Relaxed structures: Ti2NbCN2

Films of Ti2NbCN2 were cut with (001) or (110) faces. Each has the bulk's composition, and bare surfaces. Indices refer to the conventional cell of the ordered crystal (I4/mmm). The in-plane lattice was held at the bulk's, and all atoms relaxed.

Ti2NbCN2 (I4/mmm), relaxed in r2SCAN:
{"group": "I4/mmm", "cell": {"a": 3.066, "c": 12.945}, "sites": [["C", "2a", 0, 0, 0], ["N", "4e", 0, 0, 0.3294], ["Nb", "2b", 0, 0, 0.5], ["Ti", "4e", 0, 0, 0.1662]]}

Ti2NbCN2 (I4/mmm), relaxed in r2SCAN+D3(BJ)-ATM:
{"group": "I4/mmm", "cell": {"a": 3.059, "c": 12.916}, "sites": [["C", "2a", 0, 0, 0], ["N", "4e", 0, 0, 0.3294], ["Nb", "2b", 0, 0, 0.5], ["Ti", "4e", 0, 0, 0.1662]]}

The (001) surface of Ti2NbCN2 (I4/mmm), 12.8 Å film, relaxed in r2SCAN:
12
Lattice="3.0658 0 0 0 3.0658 0 0 0 23.7922" pbc="T T F"
N 0 0 6.43
Ti 1.533 1.533 6.595
C 1.533 1.533 8.632
Nb 0 0 8.676
Ti 1.533 1.533 10.802
N 0 0 10.879
N 1.533 1.533 12.913
Ti 0 0 12.99
Nb 1.533 1.533 15.116
C 0 0 15.16
Ti 0 0 17.197
N 1.533 1.533 17.362

The (001) surface of Ti2NbCN2 (I4/mmm), 12.8 Å film, relaxed in PBEsol:
12
Lattice="3.0458 0 0 0 3.0458 0 0 0 23.7922" pbc="T T F"
N 0 0 6.467
Ti 1.523 1.523 6.63
Nb 0 0 8.7
C 1.523 1.523 8.657
Ti 1.523 1.523 10.814
N 0 0 10.884
N 1.523 1.523 12.908
Ti 0 0 12.978
C 0 0 15.135
Nb 1.523 1.523 15.092
Ti 0 0 17.162
N 1.523 1.523 17.326

The (001) surface of Ti2NbCN2 (I4/mmm), 12.8 Å film, relaxed in r2SCAN+D3(BJ)-ATM:
12
Lattice="3.0595 0 0 0 3.0595 0 0 0 23.7922" pbc="T T F"
N 0 0 6.438
Ti 1.53 1.53 6.605
C 1.53 1.53 8.639
Nb 0 0 8.685
Ti 1.53 1.53 10.805
N 0 0 10.882
N 1.53 1.53 12.91
Ti 0 0 12.987
Nb 1.53 1.53 15.107
C 0 0 15.154
Ti 0 0 17.188
N 1.53 1.53 17.354

The (110) surface of Ti2NbCN2 (I4/mmm), 8.6 Å film, relaxed in r2SCAN:
24
Lattice="4.3358 0 0 -2.1679 6.4724 0 0 0 19.464" pbc="T T F"
C 2.168 0 6.325
N 0 2.205 6.53
N 2.168 4.267 6.53
Nb 0 0 6.565
Ti 2.168 2.171 6.662
Ti 0 4.301 6.662
C 0 0 8.581
N 2.168 2.216 8.63
N 0 4.256 8.63
Nb 2.168 0 8.689
Ti 0 2.135 8.715
Ti 2.168 4.337 8.715
Ti 2.168 2.135 10.749
Ti 0 4.337 10.749
Nb 0 0 10.775
N 0 2.216 10.834
N 2.168 4.256 10.834
C 2.168 0 10.883
Ti 0 2.171 12.802
Ti 2.168 4.301 12.802
Nb 2.168 0 12.899
N 2.168 2.205 12.934
N 0 4.267 12.934
C 0 0 13.138

The (110) surface of Ti2NbCN2 (I4/mmm), 8.6 Å film, relaxed in PBEsol:
24
Lattice="4.3074 0 0 -2.1537 6.4252 0 0 0 19.464" pbc="T T F"
C 2.154 0 6.349
N 0 2.186 6.54
N 2.154 4.239 6.54
Nb 0 0 6.584
Ti 2.154 2.159 6.678
Ti 0 4.267 6.678
C 0 0 8.598
N 2.154 2.196 8.64
N 0 4.23 8.64
Nb 2.154 0 8.69
Ti 0 2.126 8.718
Ti 2.154 4.3 8.718
Ti 2.154 2.126 10.746
Ti 0 4.3 10.746
Nb 0 0 10.774
N 0 2.196 10.824
N 2.154 4.23 10.824
C 2.154 0 10.866
Ti 0 2.159 12.786
Ti 2.154 4.267 12.786
Nb 2.154 0 12.88
N 2.154 2.186 12.924
N 0 4.239 12.924
C 0 0 13.115

The (110) surface of Ti2NbCN2 (I4/mmm), 8.6 Å film, relaxed in r2SCAN+D3(BJ)-ATM:
24
Lattice="4.3267 0 0 -2.1634 6.4581 0 0 0 19.464" pbc="T T F"
C 2.163 0 6.327
N 0 2.2 6.533
N 2.163 4.258 6.533
Nb 0 0 6.568
Ti 2.163 2.167 6.666
Ti 0 4.292 6.666
C 0 0 8.584
N 2.163 2.211 8.634
N 0 4.247 8.634
Nb 2.163 0 8.689
Ti 0 2.131 8.716
Ti 2.163 4.327 8.716
Ti 2.163 2.131 10.747
Ti 0 4.327 10.747
Nb 0 0 10.775
N 0 2.211 10.83
N 2.163 4.247 10.83
C 2.163 0 10.88
Ti 0 2.167 12.798
Ti 2.163 4.292 12.798
Nb 2.163 0 12.896
N 2.163 2.2 12.931
N 0 4.258 12.931
C 0 0 13.137
